Relaxed structures: InAlBP3

In InAlBP3, one P atom in 27 (next to 1 B) was replaced by S, Ge or As. All runs used one cell of 54 atoms, in which the atoms and the lattice relaxed.

InAlBP3 (P3m1), relaxed in r2SCAN:
{"group": "P3m1", "cell": {"a": 3.75, "c": 9.462}, "sites": [["Al", "1b", "1/3", "2/3", 0.0174], ["B", "1a", 0, 0, 0.3177], ["In", "1c", "2/3", "1/3", 0.6505], ["P", "1a", 0, 0, 0.1099], ["P", "1b", "1/3", "2/3", 0.7716], ["P", "1c", "2/3", "1/3", 0.3829]]}

InAlBP3 (P3m1), relaxed in PBEsol:
{"group": "P3m1", "cell": {"a": 3.723, "c": 9.45}, "sites": [["Al", "1a", 0, 0, 0.9829], ["B", "1c", "2/3", "1/3", 0.6809], ["In", "1b", "1/3", "2/3", 0.3511], ["P", "1a", 0, 0, 0.2287], ["P", "1b", "1/3", "2/3", 0.618], ["P", "1c", "2/3", "1/3", 0.8884]]}

InAlBP3 (P3m1), relaxed in r2SCAN+SOC:
{"group": "P3m1", "cell": {"a": 3.75, "c": 9.46}, "sites": [["Al", "1b", "1/3", "2/3", 0.9826], ["B", "1a", 0, 0, 0.6822], ["In", "1c", "2/3", "1/3", 0.3495], ["P", "1a", 0, 0, 0.8901], ["P", "1b", "1/3", "2/3", 0.2285], ["P", "1c", "2/3", "1/3", 0.6171]]}

S substituting for P (next to 1 B) in InAlBP3 (P3m1), 1 in 27, relaxed in r2SCAN:
{"group": "R3m", "cell": {"a": 11.249, "c": 28.318}, "sites": [["Al", "9b", 0.2195, 0.4391, 0.7725], ["Al", "9b", 0.2214, 0.1107, 0.4386], ["Al", "9b", 0.2219, 0.111, 0.7719], ["B", "3a", 0, 0, 0.0032], ["B", "3a", 0, 0, 0.3381], ["B", "3a", 0, 0, 0.6717], ["B", "18c", 0.0006, 0.3326, 0.6713], ["In", "9b", 0.1096, 0.5548, 0.8949], ["In", "9b", 0.1107, 0.2214, 0.8943], ["In", "9b", 0.1109, 0.2218, 0.5614], ["P", "3a", 0, 0, 0.4075], ["P", "3a", 0, 0, 0.7411], ["P", "9b", 0.1105, 0.5553, 0.9839], ["P", "9b", 0.1107, 0.2214, 0.984], ["P", "9b", 0.111, 0.222, 0.6505], ["P", "9b", 0.2208, 0.1104, 0.1873], ["P", "9b", 0.2218, 0.4436, 0.5205], ["P", "9b", 0.2218, 0.1109, 0.5205], ["P", "18c", 0.0001, 0.3343, 0.7408], ["S", "3a", 0, 0, 0.0747]]}

S substituting for P (next to 1 B) in InAlBP3 (P3m1), 1 in 27, relaxed in PBEsol:
{"group": "R3m", "cell": {"a": 11.164, "c": 28.292}, "sites": [["Al", "9b", 0.2195, 0.4391, 0.4392], ["Al", "9b", 0.2212, 0.1106, 0.1055], ["Al", "9b", 0.222, 0.111, 0.4386], ["B", "3a", 0, 0, 0.0043], ["B", "3a", 0, 0, 0.3379], ["B", "3a", 0, 0, 0.67], ["B", "18c", 0.0003, 0.3329, 0.3375], ["In", "9b", 0.1096, 0.5548, 0.562], ["In", "9b", 0.1107, 0.2214, 0.5614], ["In", "9b", 0.1109, 0.2218, 0.2286], ["P", "3a", 0, 0, 0.0736], ["P", "3a", 0, 0, 0.4071], ["P", "9b", 0.1108, 0.5554, 0.6509], ["P", "9b", 0.111, 0.222, 0.6509], ["P", "9b", 0.111, 0.2221, 0.3175], ["P", "9b", 0.2207, 0.1103, 0.8541], ["P", "9b", 0.2217, 0.4435, 0.1873], ["P", "9b", 0.2217, 0.1109, 0.1874], ["P", "18c", 0.0011, 0.3334, 0.7402], ["S", "3a", 0, 0, 0.7406]]}

S substituting for P (next to 1 B) in InAlBP3 (P3m1), 1 in 27, relaxed in r2SCAN+SOC:
{"group": "R3m", "cell": {"a": 11.247, "c": 28.312}, "sites": [["Al", "9b", 0.2195, 0.4391, 0.4392], ["Al", "9b", 0.2214, 0.1107, 0.1053], ["Al", "9b", 0.2219, 0.111, 0.4386], ["B", "3a", 0, 0, 0.0048], ["B", "3a", 0, 0, 0.3383], ["B", "3a", 0, 0, 0.6698], ["B", "18c", 0.0005, 0.3325, 0.338], ["In", "9b", 0.1096, 0.5548, 0.5615], ["In", "9b", 0.1107, 0.2213, 0.5609], ["In", "9b", 0.1109, 0.2218, 0.228], ["P", "3a", 0, 0, 0.0742], ["P", "3a", 0, 0, 0.4077], ["P", "9b", 0.1104, 0.5552, 0.6506], ["P", "9b", 0.1106, 0.2213, 0.6506], ["P", "9b", 0.111, 0.222, 0.3171], ["P", "9b", 0.2208, 0.1104, 0.8541], ["P", "9b", 0.2218, 0.4436, 0.1872], ["P", "9b", 0.2219, 0.1109, 0.1872], ["P", "18c", 0.0002, 0.3343, 0.4075], ["S", "3a", 0, 0, 0.7414]]}

Ge substituting for P (next to 1 B) in InAlBP3 (P3m1), 1 in 27, relaxed in r2SCAN:
{"group": "R3m", "cell": {"a": 11.239, "c": 28.533}, "sites": [["Al", "9b", 0.2208, 0.4417, 0.4395], ["Al", "9b", 0.2218, 0.4436, 0.7715], ["Al", "9b", 0.2222, 0.4444, 0.1047], ["B", "3a", 0, 0, 0.0054], ["B", "3a", 0, 0, 0.3383], ["B", "3a", 0, 0, 0.67], ["B", "18c", 0.0007, 0.3338, 0.3386], ["Ge", "3a", 0, 0, 0.7411], ["In", "9b", 0.1106, 0.5553, 0.8944], ["In", "9b", 0.111, 0.222, 0.5618], ["In", "9b", 0.1111, 0.2222, 0.8949], ["P", "3a", 0, 0, 0.0745], ["P", "3a", 0, 0, 0.4073], ["P", "9b", 0.1107, 0.2215, 0.65], ["P", "9b", 0.1108, 0.5554, 0.9834], ["P", "9b", 0.111, 0.5555, 0.6504], ["P", "9b", 0.2213, 0.1107, 0.52], ["P", "9b", 0.2216, 0.4431, 0.5211], ["P", "9b", 0.222, 0.444, 0.8536], ["P", "18c", 0.001, 0.3338, 0.0743]]}

Ge substituting for P (next to 1 B) in InAlBP3 (P3m1), 1 in 27, relaxed in PBEsol:
{"group": "R3m", "cell": {"a": 11.152, "c": 28.507}, "sites": [["Al", "9b", 0.2209, 0.4419, 0.7731], ["Al", "9b", 0.2217, 0.4433, 0.1049], ["Al", "9b", 0.2222, 0.4444, 0.4381], ["B", "3a", 0, 0, 0.0026], ["B", "3a", 0, 0, 0.3384], ["B", "3a", 0, 0, 0.6711], ["B", "18c", 0.0009, 0.3338, 0.6715], ["Ge", "3a", 0, 0, 0.0738], ["In", "9b", 0.1104, 0.5552, 0.2281], ["In", "9b", 0.111, 0.222, 0.8958], ["In", "9b", 0.1111, 0.2221, 0.2289], ["P", "3a", 0, 0, 0.4073], ["P", "3a", 0, 0, 0.74], ["P", "9b", 0.1104, 0.2209, 0.9836], ["P", "9b", 0.1108, 0.5554, 0.317], ["P", "9b", 0.1109, 0.5555, 0.9841], ["P", "9b", 0.2211, 0.1106, 0.8534], ["P", "9b", 0.2216, 0.4431, 0.8546], ["P", "9b", 0.2219, 0.4438, 0.187], ["P", "18c", 0.001, 0.3341, 0.407]]}

Ge substituting for P (next to 1 B) in InAlBP3 (P3m1), 1 in 27, relaxed in r2SCAN+SOC:
{"group": "R3m", "cell": {"a": 11.238, "c": 28.521}, "sites": [["Al", "9b", 0.1085, 0.5542, 0.5605], ["Al", "9b", 0.1102, 0.5551, 0.2284], ["Al", "9b", 0.111, 0.5555, 0.8953], ["B", "3a", 0, 0, 0.3284], ["B", "3a", 0, 0, 0.6613], ["B", "3a", 0, 0, 0.9967], ["B", "18c", 0.0002, 0.3329, 0.9947], ["Ge", "3a", 0, 0, 0.9255], ["In", "9b", 0.222, 0.4439, 0.1057], ["In", "9b", 0.222, 0.111, 0.1048], ["In", "9b", 0.2221, 0.111, 0.7718], ["P", "3a", 0, 0, 0.2594], ["P", "3a", 0, 0, 0.5921], ["P", "9b", 0.1098, 0.5549, 0.4789], ["P", "9b", 0.1107, 0.2213, 0.1466], ["P", "9b", 0.1107, 0.5553, 0.1464], ["P", "9b", 0.2214, 0.1107, 0.0167], ["P", "9b", 0.2221, 0.4441, 0.0166], ["P", "9b", 0.2222, 0.4444, 0.3496], ["P", "18c", 0.0005, 0.3328, 0.2591]]}

As substituting for P (next to 1 B) in InAlBP3 (P3m1), 1 in 27, relaxed in r2SCAN:
{"group": "R3m", "cell": {"a": 11.268, "c": 28.425}, "sites": [["Al", "9b", 0.2192, 0.4385, 0.7731], ["Al", "9b", 0.2222, 0.4444, 0.1052], ["Al", "9b", 0.2222, 0.4444, 0.4384], ["As", "3a", 0, 0, 0.0759], ["B", "3a", 0, 0, 0.0035], ["B", "3a", 0, 0, 0.3386], ["B", "3a", 0, 0, 0.6718], ["B", "18c", 0.0002, 0.3342, 0.3385], ["In", "9b", 0.1104, 0.5552, 0.8944], ["In", "9b", 0.1107, 0.2214, 0.8943], ["In", "9b", 0.1108, 0.5554, 0.2274], ["P", "3a", 0, 0, 0.4078], ["P", "3a", 0, 0, 0.741], ["P", "9b", 0.1106, 0.2212, 0.9832], ["P", "9b", 0.1107, 0.5554, 0.9835], ["P", "9b", 0.1111, 0.5555, 0.3167], ["P", "9b", 0.2219, 0.4438, 0.8547], ["P", "9b", 0.2221, 0.111, 0.5204], ["P", "9b", 0.2221, 0.1111, 0.8536], ["P", "18c", 0, 0.3341, 0.0744]]}

As substituting for P (next to 1 B) in InAlBP3 (P3m1), 1 in 27, relaxed in PBEsol:
{"group": "R3m", "cell": {"a": 11.187, "c": 28.39}, "sites": [["Al", "9b", 0.1046, 0.5523, 0.8934], ["Al", "9b", 0.111, 0.5555, 0.5614], ["Al", "9b", 0.1111, 0.5555, 0.2282], ["As", "3a", 0, 0, 0.2578], ["B", "3a", 0, 0, 0.3302], ["B", "3a", 0, 0, 0.6621], ["B", "3a", 0, 0, 0.9952], ["B", "18c", 0.0008, 0.3334, 0.3287], ["In", "9b", 0.2214, 0.1107, 0.4385], ["In", "9b", 0.2218, 0.4436, 0.7718], ["In", "9b", 0.222, 0.4441, 0.4388], ["P", "3a", 0, 0, 0.593], ["P", "3a", 0, 0, 0.9261], ["P", "9b", 0.1105, 0.5553, 0.8118], ["P", "9b", 0.111, 0.222, 0.8128], ["P", "9b", 0.111, 0.222, 0.4796], ["P", "9b", 0.2212, 0.1106, 0.3499], ["P", "9b", 0.2221, 0.4441, 0.6829], ["P", "9b", 0.2222, 0.4444, 0.3497], ["P", "18c", 0.0008, 0.3334, 0.5929]]}

As substituting for P (next to 1 B) in InAlBP3 (P3m1), 1 in 27, relaxed in r2SCAN+SOC:
{"group": "R3m", "cell": {"a": 11.267, "c": 28.417}, "sites": [["Al", "9b", 0.2192, 0.4385, 0.7731], ["Al", "9b", 0.2222, 0.4444, 0.1052], ["Al", "9b", 0.2222, 0.4444, 0.4385], ["As", "3a", 0, 0, 0.0759], ["B", "3a", 0, 0, 0.0034], ["B", "3a", 0, 0, 0.3385], ["B", "3a", 0, 0, 0.6718], ["B", "18c", 0.0002, 0.3342, 0.3385], ["In", "9b", 0.1104, 0.5552, 0.8943], ["In", "9b", 0.1108, 0.2215, 0.8943], ["In", "9b", 0.1108, 0.5554, 0.2273], ["P", "3a", 0, 0, 0.4078], ["P", "3a", 0, 0, 0.741], ["P", "9b", 0.1106, 0.2212, 0.9832], ["P", "9b", 0.1107, 0.5554, 0.9834], ["P", "9b", 0.1111, 0.5555, 0.3167], ["P", "9b", 0.2219, 0.4438, 0.8547], ["P", "9b", 0.2221, 0.111, 0.8537], ["P", "9b", 0.2221, 0.111, 0.5205], ["P", "18c", 0, 0.3341, 0.0744]]}
